Relaxed structures: YNiAl5

The amount of Hf in YNiAl5 was varied, by putting it in place of one Y atom in cells of 42 and 28 atoms. In each cell the atoms and the lattice relaxed.

YNiAl5 (P4/mmm), relaxed in PBEsol (our DFT code):
{"group": "P4/mmm", "cell": {"a": 4.184, "c": 6.781}, "sites": [["Al", "1c", 0.5, 0.5, 0], ["Al", "4i", 0, 0.5, 0.3072], ["Ni", "1b", 0, 0, 0.5], ["Y", "1a", 0, 0, 0]]}

YNiAl5 (P4/mmm), relaxed in LDA (Quantum ESPRESSO):
{"group": "P4/mmm", "cell": {"a": 4.144, "c": 6.721}, "sites": [["Al", "1c", 0.5, 0.5, 0], ["Al", "4i", 0, 0.5, 0.3071], ["Ni", "1b", 0, 0, 0.5], ["Y", "1a", 0, 0, 0]]}

YNiAl5 (P4/mmm), relaxed in MS-PBEl (VASP):
{"group": "P4/mmm", "cell": {"a": 4.216, "c": 6.832}, "sites": [["Al", "1c", 0.5, 0.5, 0], ["Al", "4i", 0, 0.5, 0.308], ["Ni", "1b", 0, 0, 0.5], ["Y", "1a", 0, 0, 0]]}

YNiAl5 (P4/mmm), relaxed in r2SCAN+rVV10 (our DFT code):
{"group": "P4/mmm", "cell": {"a": 4.194, "c": 6.788}, "sites": [["Al", "1c", 0.5, 0.5, 0], ["Al", "4i", 0, 0.5, 0.3077], ["Ni", "1b", 0, 0, 0.5], ["Y", "1a", 0, 0, 0]]}

YNiAl5 (P4/mmm), relaxed in HSE06 (our DFT code):
{"group": "P4/mmm", "cell": {"a": 4.201, "c": 6.802}, "sites": [["Al", "1c", 0.5, 0.5, 0], ["Al", "4i", 0, 0.5, 0.308], ["Ni", "1b", 0, 0, 0.5], ["Y", "1a", 0, 0, 0]]}

Hf substituting for Y in YNiAl5 (P4/mmm), 16.7% Hf, relaxed in r2SCAN (our DFT code):
{"group": "C2/m", "cell": {"a": 11.837, "b": 13.559, "c": 9.339, "beta": 108.37}, "sites": [["Al", "4h", 0, 0.1539, 0.5], ["Al", "4h", 0, 0.3459, 0.5], ["Al", "4i", 0.0819, 0, 0.3286], ["Al", "4i", 0.0835, 0.5, 0.3332], ["Al", "4i", 0.246, 0, 0.9998], ["Al", "8j", 0.0823, 0.1517, 0.8355], ["Al", "8j", 0.0842, 0.3452, 0.8343], ["Al", "8j", 0.1644, 0.152, 0.1645], ["Al", "8j", 0.1672, 0.3454, 0.1658], ["Al", "8j", 0.2491, 0.154, 0.4986], ["Hf", "2a", 0, 0, 0], ["Ni", "4g", 0, 0.2497, 0], ["Ni", "8j", 0.1668, 0.2498, 0.6675], ["Y", "2b", 0, 0.5, 0], ["Y", "4i", 0.1662, 0.5, 0.6666], ["Y", "4i", 0.1671, 0, 0.6657]]}

Hf substituting for Y in YNiAl5 (P4/mmm), 16.7% Hf, relaxed in PBEsol (our DFT code):
{"group": "C2/m", "cell": {"a": 11.789, "b": 13.522, "c": 9.302, "beta": 108.36}, "sites": [["Al", "4h", 0, 0.1534, 0.5], ["Al", "4h", 0, 0.3462, 0.5], ["Al", "4i", 0.082, 0, 0.329], ["Al", "4i", 0.0835, 0.5, 0.3331], ["Al", "4i", 0.2463, 0, 0.9999], ["Al", "8j", 0.0824, 0.1515, 0.8353], ["Al", "8j", 0.0843, 0.3456, 0.8343], ["Al", "8j", 0.1646, 0.1518, 0.1647], ["Al", "8j", 0.1672, 0.3459, 0.1658], ["Al", "8j", 0.2491, 0.1536, 0.4987], ["Hf", "2a", 0, 0, 0], ["Ni", "4g", 0, 0.2497, 0], ["Ni", "8j", 0.1668, 0.2498, 0.6674], ["Y", "2b", 0, 0.5, 0], ["Y", "4i", 0.1661, 0.5, 0.6665], ["Y", "4i", 0.1671, 0, 0.6658]]}

Hf substituting for Y in YNiAl5 (P4/mmm), 16.7% Hf, relaxed in MS-PBEl (VASP):
{"group": "C2/m", "cell": {"a": 11.873, "b": 13.616, "c": 9.368, "beta": 108.36}, "sites": [["Al", "4h", 0, 0.1537, 0.5], ["Al", "4h", 0, 0.3457, 0.5], ["Al", "4i", 0.0818, 0, 0.3284], ["Al", "4i", 0.0835, 0.5, 0.333], ["Al", "4i", 0.2458, 0, 0.9999], ["Al", "8j", 0.0823, 0.1516, 0.8355], ["Al", "8j", 0.0845, 0.345, 0.8344], ["Al", "8j", 0.1644, 0.152, 0.1645], ["Al", "8j", 0.1674, 0.3454, 0.1658], ["Al", "8j", 0.2489, 0.154, 0.4983], ["Hf", "2a", 0, 0, 0], ["Ni", "4g", 0, 0.2498, 0], ["Ni", "8j", 0.1667, 0.2496, 0.6672], ["Y", "2b", 0, 0.5, 0], ["Y", "4i", 0.166, 0.5, 0.6664], ["Y", "4i", 0.1672, 0, 0.6657]]}

Hf substituting for Y in YNiAl5 (P4/mmm), 16.7% Hf, relaxed in r2SCAN+rVV10 (our DFT code):
{"group": "C2/m", "cell": {"a": 11.814, "b": 13.534, "c": 9.321, "beta": 108.36}, "sites": [["Al", "4h", 0, 0.1538, 0.5], ["Al", "4h", 0, 0.3459, 0.5], ["Al", "4i", 0.082, 0, 0.3287], ["Al", "4i", 0.0835, 0.5, 0.3332], ["Al", "4i", 0.2461, 0, 0.9998], ["Al", "8j", 0.0823, 0.1517, 0.8355], ["Al", "8j", 0.0842, 0.3452, 0.8343], ["Al", "8j", 0.1644, 0.152, 0.1645], ["Al", "8j", 0.1672, 0.3455, 0.1658], ["Al", "8j", 0.2492, 0.1539, 0.4987], ["Hf", "2a", 0, 0, 0], ["Ni", "4g", 0, 0.2497, 0], ["Ni", "8j", 0.1668, 0.2498, 0.6675], ["Y", "2b", 0, 0.5, 0], ["Y", "4i", 0.1662, 0.5, 0.6667], ["Y", "4i", 0.1671, 0, 0.6657]]}

Hf substituting for Y in YNiAl5 (P4/mmm), 16.7% Hf, relaxed in HSE06 (our DFT code):
{"group": "C2/m", "cell": {"a": 11.836, "b": 13.567, "c": 9.335, "beta": 108.35}, "sites": [["Al", "4h", 0, 0.1539, 0.5], ["Al", "4h", 0, 0.3458, 0.5], ["Al", "4i", 0.0821, 0, 0.3293], ["Al", "4i", 0.0835, 0.5, 0.3332], ["Al", "4i", 0.2464, 0, 0.9999], ["Al", "8j", 0.0824, 0.1518, 0.8353], ["Al", "8j", 0.0841, 0.3451, 0.8342], ["Al", "8j", 0.1646, 0.1522, 0.1647], ["Al", "8j", 0.1671, 0.3454, 0.1659], ["Al", "8j", 0.2492, 0.154, 0.4987], ["Hf", "2a", 0, 0, 0], ["Ni", "4g", 0, 0.2495, 0], ["Ni", "8j", 0.1668, 0.2498, 0.6674], ["Y", "2b", 0, 0.5, 0], ["Y", "4i", 0.1662, 0.5, 0.6668], ["Y", "4i", 0.1671, 0, 0.6659]]}

Hf substituting for Y in YNiAl5 (P4/mmm), 25% Hf, relaxed in r2SCAN (our DFT code):
{"group": "I4/mmm", "cell": {"a": 8.347, "c": 13.517}, "sites": [["Al", "8h", 0.2468, 0.2468, 0], ["Al", "16n", 0, 0.2465, 0.1521], ["Al", "16n", 0, 0.25, 0.3456], ["Hf", "2a", 0, 0, 0], ["Ni", "4d", 0, 0.5, 0.25], ["Ni", "4e", 0, 0, 0.2501], ["Y", "2b", 0, 0, 0.5], ["Y", "4c", 0, 0.5, 0]]}

Hf substituting for Y in YNiAl5 (P4/mmm), 25% Hf, relaxed in PBEsol (our DFT code):
{"group": "I4/mmm", "cell": {"a": 8.318, "c": 13.474}, "sites": [["Al", "8h", 0.2471, 0.2471, 0], ["Al", "16n", 0, 0.2469, 0.1518], ["Al", "16n", 0, 0.2501, 0.3461], ["Hf", "2a", 0, 0, 0], ["Ni", "4d", 0, 0.5, 0.25], ["Ni", "4e", 0, 0, 0.2501], ["Y", "2b", 0, 0, 0.5], ["Y", "4c", 0, 0.5, 0]]}

Hf substituting for Y in YNiAl5 (P4/mmm), 25% Hf, relaxed in LDA (Quantum ESPRESSO):
{"group": "I4/mmm", "cell": {"a": 8.24, "c": 13.352}, "sites": [["Al", "8h", 0.2472, 0.2472, 0], ["Al", "16n", 0, 0.2471, 0.1518], ["Al", "16n", 0, 0.2502, 0.3463], ["Hf", "2a", 0, 0, 0], ["Ni", "4d", 0, 0.5, 0.25], ["Ni", "4e", 0, 0, 0.2501], ["Y", "2b", 0, 0, 0.5], ["Y", "4c", 0, 0.5, 0]]}

Hf substituting for Y in YNiAl5 (P4/mmm), 25% Hf, relaxed in MS-PBEl (VASP):
{"group": "I4/mmm", "cell": {"a": 8.375, "c": 13.565}, "sites": [["Al", "8h", 0.2467, 0.2467, 0], ["Al", "16n", 0, 0.2465, 0.1521], ["Al", "16n", 0, 0.2502, 0.3457], ["Hf", "2a", 0, 0, 0], ["Ni", "4d", 0, 0.5, 0.25], ["Ni", "4e", 0, 0, 0.2504], ["Y", "2b", 0, 0, 0.5], ["Y", "4c", 0, 0.5, 0]]}

Hf substituting for Y in YNiAl5 (P4/mmm), 25% Hf, relaxed in r2SCAN+rVV10 (our DFT code):
{"group": "I4/mmm", "cell": {"a": 8.331, "c": 13.494}, "sites": [["Al", "8h", 0.2469, 0.2469, 0], ["Al", "16n", 0, 0.2466, 0.152], ["Al", "16n", 0, 0.25, 0.3456], ["Hf", "2a", 0, 0, 0], ["Ni", "4d", 0, 0.5, 0.25], ["Ni", "4e", 0, 0, 0.2501], ["Y", "2b", 0, 0, 0.5], ["Y", "4c", 0, 0.5, 0]]}

Hf substituting for Y in YNiAl5 (P4/mmm), 25% Hf, relaxed in HSE06 (our DFT code):
{"group": "I4/mmm", "cell": {"a": 8.346, "c": 13.527}, "sites": [["Al", "8h", 0.2472, 0.2472, 0], ["Al", "16n", 0, 0.2466, 0.1522], ["Al", "16n", 0, 0.2498, 0.3456], ["Hf", "2a", 0, 0, 0], ["Ni", "4d", 0, 0.5, 0.25], ["Ni", "4e", 0, 0, 0.2501], ["Y", "2b", 0, 0, 0.5], ["Y", "4c", 0, 0.5, 0]]}
